Relaxed structures: Sc8Hf2Zr

In Sc8Hf2Zr, one Sc atom in 24 (next to 2 Hf, 9 Sc and 1 Zr) was replaced by Ti, Nb or Ta. All runs used one cell of 33 atoms, in which the atoms and the lattice relaxed.

Sc8Hf2Zr (P-1), relaxed in PBEsol:
{"group": "P-1", "cell": {"a": 4.483, "b": 7.101, "c": 8.47, "alpha": 75.58, "beta": 74.66, "gamma": 89.99}, "sites": [["Hf", "2i", 0.4563, 0.2732, 0.0875], ["Sc", "2i", 0.0868, 0.4529, 0.8263], ["Sc", "2i", 0.1761, 0.9036, 0.6475], ["Sc", "2i", 0.2754, 0.3621, 0.4493], ["Sc", "2i", 0.369, 0.826, 0.2621], ["Zr", "1a", 0, 0, 0]]}

Sc8Hf2Zr (P-1), relaxed in HSE06:
{"group": "P-1", "cell": {"a": 4.595, "b": 7.294, "c": 8.66, "alpha": 104.66, "beta": 105.37, "gamma": 90.01}, "sites": [["Hf", "2i", 0.4556, 0.2735, 0.9112], ["Sc", "2i", 0.0859, 0.4526, 0.1719], ["Sc", "2i", 0.175, 0.9018, 0.35], ["Sc", "2i", 0.2764, 0.3612, 0.5527], ["Sc", "2i", 0.3708, 0.829, 0.7415], ["Zr", "1a", 0, 0, 0]]}

Ti substituting for Sc (next to 2 Hf, 9 Sc and 1 Zr) in Sc8Hf2Zr (P-1), 1 in 24, relaxed in r2SCAN:
33
Lattice="1.869 -4.5435 -6.9704 8.2913 2.2684 -0.003 -1.8648 -9.0824 6.9686" pbc="T T T"
Hf 8.945 -4.535 -5.07
Sc 5.783 -4.549 -4.459
Sc 2.465 -4.547 -3.768
Sc 7.702 -6.816 -3.165
Sc 7.706 -2.283 -3.156
Sc 4.372 -6.746 -2.477
Sc 4.368 -2.347 -2.479
Hf 1.274 -6.755 -1.883
Hf 1.274 -2.331 -1.884
Sc 6.451 -9.077 -1.219
Sc 6.412 -4.542 -1.196
Sc 6.453 -0.013 -1.208
Sc 3.098 -9.082 -0.664
Ti 3.02 -4.541 -0.71
Sc 3.108 -0.006 -0.682
Zr 8.285 -6.811 0.002
Zr 0.045 -4.538 -0.021
Zr 0 -0.007 0.004
Sc 5.198 -11.356 0.671
Sc 5.168 -6.787 0.651
Sc 5.166 -2.3 0.654
Sc 1.841 -11.361 1.205
Sc 1.874 -6.767 1.185
Sc 1.88 -2.31 1.179
Hf 7.065 -9.093 1.889
Hf 7.063 -4.548 1.919
Sc 3.879 -4.536 2.446
Sc 3.894 -9.091 2.532
Sc 0.597 -9.089 3.15
Sc 0.602 -4.532 3.173
Sc 5.831 -6.805 3.798
Sc 2.54 -6.809 4.444
Hf -0.629 -6.812 5.062

Ti substituting for Sc (next to 2 Hf, 9 Sc and 1 Zr) in Sc8Hf2Zr (P-1), 1 in 24, relaxed in PBEsol:
33
Lattice="1.8326 -4.4666 -6.8482 8.1367 2.2326 -0.0027 -1.8321 -8.9305 6.8466" pbc="T T T"
Hf 8.771 -4.463 -4.985
Sc 5.66 -4.47 -4.376
Sc 2.423 -4.471 -3.706
Sc 7.551 -6.698 -3.109
Sc 7.551 -2.24 -3.106
Sc 4.293 -6.637 -2.435
Sc 4.294 -2.299 -2.438
Hf 1.247 -2.283 -1.854
Hf 1.239 -6.649 -1.847
Sc 6.323 -8.924 -1.203
Sc 6.282 -4.464 -1.185
Sc 6.326 -0.01 -1.197
Sc 3.045 -8.928 -0.651
Ti 2.97 -4.466 -0.69
Sc 3.056 -0.006 -0.663
Zr 8.131 -6.693 -0.003
Zr 0.034 -4.462 -0.012
Zr 0.005 -0.009 -0.001
Sc 5.063 -6.672 0.637
Sc 5.068 -2.259 0.641
Sc 5.092 -11.164 0.652
Sc 1.811 -11.169 1.194
Sc 1.845 -6.658 1.175
Sc 1.849 -2.268 1.17
Hf 6.928 -8.935 1.856
Hf 6.932 -4.466 1.878
Sc 3.801 -4.461 2.409
Sc 3.815 -8.933 2.482
Sc 0.594 -8.934 3.101
Sc 0.596 -4.458 3.117
Sc 5.717 -6.693 3.734
Sc 2.497 -6.695 4.365
Hf -0.615 -6.697 4.981

Ti substituting for Sc (next to 2 Hf, 9 Sc and 1 Zr) in Sc8Hf2Zr (P-1), 1 in 24, relaxed in HSE06:
33
Lattice="1.879 -4.5778 -7.0238 8.3133 2.291 -0.0126 -1.8813 -9.1599 7.026" pbc="T T T"
Zr 1.875 -4.584 -6.995
Hf 8.966 -4.536 -5.106
Sc 5.823 -4.577 -4.506
Sc 2.47 -4.571 -3.786
Sc 7.717 -6.883 -3.213
Sc 7.737 -2.305 -3.185
Sc 4.381 -6.778 -2.492
Sc 4.367 -2.377 -2.485
Hf 1.308 -6.775 -1.912
Hf 1.293 -2.364 -1.87
Sc 6.48 -9.144 -1.215
Sc 6.453 -4.574 -1.196
Sc 6.481 -0.006 -1.212
Sc 3.098 -9.157 -0.677
Ti 3.005 -4.572 -0.744
Sc 3.104 -0.004 -0.706
Zr 0.059 -4.577 -0.068
Zr 8.294 -6.873 0.03
Sc 5.221 -11.451 0.69
Sc 5.202 -6.844 0.665
Sc 5.168 -2.318 0.666
Sc 1.826 -11.45 1.208
Sc 1.855 -6.82 1.172
Sc 1.87 -2.341 1.175
Hf 7.074 -9.17 1.865
Hf 7.043 -4.615 1.95
Sc 3.894 -4.586 2.453
Sc 3.893 -9.166 2.554
Sc 0.58 -9.168 3.173
Sc 0.601 -4.576 3.208
Sc 5.826 -6.841 3.803
Sc 2.519 -6.857 4.483
Hf -0.626 -6.866 5.082

Nb substituting for Sc (next to 2 Hf, 9 Sc and 1 Zr) in Sc8Hf2Zr (P-1), 1 in 24, relaxed in r2SCAN:
33
Lattice="1.8627 -4.5361 -6.9707 8.2906 2.2634 0.0051 -1.8568 -9.0657 6.968" pbc="T T T"
Hf 8.946 -4.53 -5.069
Sc 5.769 -4.539 -4.452
Sc 2.463 -4.544 -3.777
Sc 7.705 -6.808 -3.157
Sc 7.707 -2.281 -3.147
Sc 4.371 -6.716 -2.459
Sc 4.363 -2.361 -2.465
Hf 1.278 -6.735 -1.876
Hf 1.28 -2.342 -1.892
Sc 6.454 -9.06 -1.212
Sc 6.388 -4.534 -1.184
Sc 6.452 -0.014 -1.203
Sc 3.097 -9.054 -0.665
Nb 3.036 -4.536 -0.698
Sc 3.103 -0.016 -0.681
Zr 8.288 -6.795 -0.004
Zr 0.019 -4.53 -0.011
Zr 8.287 2.254 -0.001
Sc 5.161 -6.774 0.65
Sc 5.191 -11.333 0.679
Sc 5.161 -2.297 0.656
Sc 1.842 -11.341 1.201
Sc 1.89 -6.744 1.191
Sc 1.895 -2.317 1.176
Hf 7.071 -9.083 1.904
Hf 7.065 -4.535 1.918
Sc 3.883 -4.533 2.432
Sc 3.898 -9.075 2.536
Sc 0.6 -9.076 3.155
Sc 0.611 -4.518 3.172
Sc 5.832 -6.791 3.804
Sc 2.546 -6.799 4.454
Hf -0.618 -6.794 5.07

Nb substituting for Sc (next to 2 Hf, 9 Sc and 1 Zr) in Sc8Hf2Zr (P-1), 1 in 24, relaxed in PBEsol:
33
Lattice="1.8284 -4.4623 -6.8463 8.1361 2.2295 0.0027 -1.8267 -8.9208 6.8443" pbc="T T T"
Hf 8.773 -4.464 -4.981
Sc 5.65 -4.463 -4.373
Sc 2.42 -4.47 -3.713
Sc 7.554 -6.692 -3.102
Sc 7.548 -2.239 -3.1
Sc 4.29 -6.612 -2.419
Sc 4.288 -2.316 -2.428
Hf 1.25 -2.292 -1.858
Hf 1.24 -6.637 -1.843
Sc 6.328 -8.913 -1.195
Sc 6.258 -4.46 -1.175
Sc 6.328 -0.012 -1.193
Nb 2.987 -4.464 -0.679
Sc 3.055 -0.011 -0.662
Sc 3.047 -8.91 -0.65
Zr 8.133 -6.682 -0.007
Zr 0.009 -4.461 -0.005
Zr 0.005 -0.012 -0.009
Sc 5.056 -6.66 0.634
Sc 5.058 -2.262 0.638
Sc 5.087 -11.151 0.655
Sc 1.813 -11.157 1.192
Sc 1.86 -6.641 1.18
Sc 1.862 -2.277 1.167
Hf 6.932 -8.928 1.867
Hf 6.936 -4.456 1.88
Sc 3.804 -4.462 2.389
Sc 3.819 -8.923 2.484
Sc 0.596 -8.925 3.103
Sc 0.602 -4.45 3.117
Sc 5.72 -6.686 3.739
Sc 2.503 -6.688 4.372
Hf -0.604 -6.685 4.987

Nb substituting for Sc (next to 2 Hf, 9 Sc and 1 Zr) in Sc8Hf2Zr (P-1), 1 in 24, relaxed in HSE06:
33
Lattice="1.8786 -4.5684 -7.0179 8.3146 2.2829 -0.0095 -1.8766 -9.1365 7.0182" pbc="T T T"
Zr 10.179 -2.272 -6.995
Hf 8.977 -4.555 -5.142
Sc 5.805 -4.574 -4.494
Sc 2.471 -4.576 -3.804
Sc 7.728 -6.874 -3.199
Sc 7.747 -2.298 -3.19
Sc 4.383 -6.765 -2.475
Sc 4.366 -2.384 -2.474
Hf 1.312 -6.789 -1.871
Hf 1.299 -2.389 -1.913
Sc 6.491 -9.127 -1.209
Sc 6.41 -4.567 -1.198
Sc 6.481 -0.006 -1.216
Sc 3.095 -9.112 -0.677
Nb 3.043 -4.571 -0.716
Sc 3.097 -0.015 -0.698
Zr 0.011 -9.109 -0.015
Zr 0.017 -4.559 -0.04
Sc 5.178 -6.81 0.65
Sc 5.219 -11.415 0.699
Sc 5.174 -2.309 0.656
Sc 1.832 -11.427 1.204
Sc 1.873 -6.794 1.187
Sc 1.885 -2.347 1.163
Hf 7.091 -9.181 1.917
Hf 7.04 -4.582 1.919
Sc 3.9 -4.571 2.436
Sc 3.904 -9.15 2.554
Sc 0.58 -9.152 3.181
Sc 0.614 -4.546 3.205
Sc 5.821 -6.809 3.803
Sc 2.538 -6.852 4.489
Hf -0.619 -6.836 5.095

Ta substituting for Sc (next to 2 Hf, 9 Sc and 1 Zr) in Sc8Hf2Zr (P-1), 1 in 24, relaxed in r2SCAN:
33
Lattice="1.8687 -4.5408 -6.9716 8.2796 2.2656 -0.0048 -1.8626 -9.0745 6.9685" pbc="T T T"
Hf 8.944 -4.53 -5.077
Sc 5.775 -4.543 -4.461
Sc 2.47 -4.545 -3.765
Sc 7.694 -6.816 -3.17
Sc 7.702 -2.284 -3.159
Sc 4.367 -6.723 -2.464
Sc 4.36 -2.361 -2.47
Hf 1.29 -6.734 -1.875
Hf 1.291 -2.352 -1.884
Sc 6.444 -9.07 -1.222
Sc 6.367 -4.537 -1.194
Sc 6.447 -0.014 -1.21
Sc 3.092 -9.067 -0.665
Ta 3.035 -4.54 -0.699
Sc 3.101 -0.012 -0.683
Zr 8.272 -6.802 -0.01
Zr 0.042 -4.538 -0.018
Zr 8.275 2.261 -0.005
Sc 5.143 -6.771 0.635
Sc 5.139 -2.31 0.642
Sc 5.186 -11.345 0.672
Sc 1.837 -11.35 1.2
Sc 1.885 -6.75 1.188
Sc 1.893 -2.323 1.173
Hf 7.061 -9.093 1.89
Hf 7.052 -4.544 1.914
Sc 3.869 -4.54 2.414
Sc 3.89 -9.083 2.533
Sc 0.596 -9.084 3.153
Sc 0.606 -4.525 3.176
Sc 5.817 -6.796 3.794
Sc 2.538 -6.806 4.451
Hf -0.628 -6.802 5.067

Ta substituting for Sc (next to 2 Hf, 9 Sc and 1 Zr) in Sc8Hf2Zr (P-1), 1 in 24, relaxed in PBEsol:
33
Lattice="1.8328 -4.4662 -6.8466 8.1282 2.231 -0.0044 -1.8306 -8.9277 6.8441" pbc="T T T"
Hf 8.772 -4.463 -4.987
Sc 5.653 -4.467 -4.378
Sc 2.425 -4.471 -3.702
Sc 7.547 -6.699 -3.112
Sc 7.545 -2.241 -3.108
Sc 4.287 -6.619 -2.422
Sc 4.287 -2.315 -2.43
Hf 1.26 -2.299 -1.853
Hf 1.249 -6.635 -1.84
Sc 6.32 -8.921 -1.203
Sc 6.242 -4.463 -1.182
Sc 6.325 -0.011 -1.197
Sc 3.042 -8.921 -0.651
Ta 2.991 -4.468 -0.677
Sc 3.054 -0.008 -0.663
Zr 8.122 -6.689 -0.013
Zr 0.027 -4.465 -0.009
Zr 0.003 -0.009 -0.005
Sc 5.04 -6.658 0.622
Sc 5.043 -2.272 0.627
Sc 5.083 -11.16 0.651
Sc 1.809 -11.164 1.189
Sc 1.857 -6.646 1.177
Sc 1.861 -2.281 1.165
Hf 6.926 -8.937 1.857
Hf 6.926 -4.463 1.874
Sc 3.794 -4.467 2.376
Sc 3.814 -8.929 2.481
Sc 0.592 -8.932 3.101
Sc 0.597 -4.456 3.118
Sc 5.71 -6.691 3.731
Sc 2.496 -6.695 4.37
Hf -0.612 -6.691 4.983

Ta substituting for Sc (next to 2 Hf, 9 Sc and 1 Zr) in Sc8Hf2Zr (P-1), 1 in 24, relaxed in HSE06:
33
Lattice="1.8775 -4.5753 -7.018 8.3032 2.2872 -0.0119 -1.8768 -9.1505 7.0181" pbc="T T T"
Zr 10.166 -2.279 -6.996
Hf 8.97 -4.55 -5.13
Sc 5.81 -4.578 -4.499
Sc 2.471 -4.576 -3.788
Sc 7.71 -6.887 -3.206
Sc 7.737 -2.305 -3.192
Sc 4.381 -6.773 -2.477
Sc 4.361 -2.384 -2.477
Hf 1.322 -6.785 -1.885
Hf 1.304 -2.39 -1.895
Sc 6.477 -9.142 -1.21
Sc 6.394 -4.569 -1.199
Sc 6.474 -0.004 -1.217
Sc 3.09 -9.137 -0.676
Ta 3.035 -4.572 -0.718
Sc 3.095 -0.009 -0.7
Zr 0.05 -4.571 -0.059
Zr 8.301 -6.844 -0.005
Sc 5.17 -6.816 0.646
Sc 5.143 -2.324 0.65
Sc 5.212 -11.436 0.697
Sc 1.825 -11.442 1.205
Sc 1.87 -6.803 1.181
Sc 1.881 -2.351 1.167
Hf 7.08 -9.185 1.897
Hf 7.034 -4.598 1.931
Sc 3.887 -4.582 2.422
Sc 3.895 -9.16 2.554
Sc 0.577 -9.164 3.179
Sc 0.608 -4.561 3.213
Sc 5.808 -6.819 3.797
Sc 2.53 -6.859 4.488
Hf -0.624 -6.851 5.086
